Relaxed structures: MoSe2

A second layer was laid on a sheet of MoSe2, in different stackings. The atoms and the in-plane lattice relaxed, and the threefold axis kept the layers from sliding.

A sheet of MoSe2, relaxed in PBE+D3(BJ) (VASP):
3
Lattice="3.2828 0 0 -1.6414 2.843 0 0 0 16.2999" pbc="T T F"
Se 1.641 0.948 6.473
Mo 0 0 8.15
Se 1.641 0.948 9.827

A sheet of MoSe2, two layers, parallel, Se over Mo, relaxed in PBE+D3(BJ) (VASP):
6
Lattice="3.2827 0 0 -1.6414 2.8429 0 0 0 22.6618" pbc="T T F"
Se 0 0 6.475
Mo 0 1.895 8.151
Se 0 0 9.826
Se 0 1.895 12.836
Mo 1.641 0.948 14.51
Se 0 1.895 16.187

A sheet of MoSe2, two layers, parallel, Se over Se, relaxed in PBE+D3(BJ) (VASP):
6
Lattice="3.28 0 0 -1.64 2.8405 0 0 0 23.3618" pbc="T T F"
Se 0 0 6.498
Mo 0 1.894 8.176
Se 0 0 9.853
Se 0 0 13.509
Mo 0 1.894 15.186
Se 0 0 16.864

A sheet of MoSe2, two layers, turned 180°, Se over Se, relaxed in PBE+D3(BJ) (VASP):
6
Lattice="3.28 0 0 -1.64 2.8406 0 0 0 23.3618" pbc="T T F"
Se 0 0 6.515
Mo 0 1.894 8.193
Se 0 0 9.87
Se 0 0 13.492
Mo 1.64 0.947 15.169
Se 0 0 16.847

A sheet of MoSe2, two layers, turned 180°, Se over a hollow, relaxed in PBE+D3(BJ) (VASP):
6
Lattice="3.2843 0 0 -1.6421 2.8443 0 0 0 22.6618" pbc="T T F"
Se 0 0 6.436
Mo 0 1.896 8.113
Se 0 0 9.786
Se 1.642 0.948 12.876
Mo 0 1.896 14.549
Se 1.642 0.948 16.226
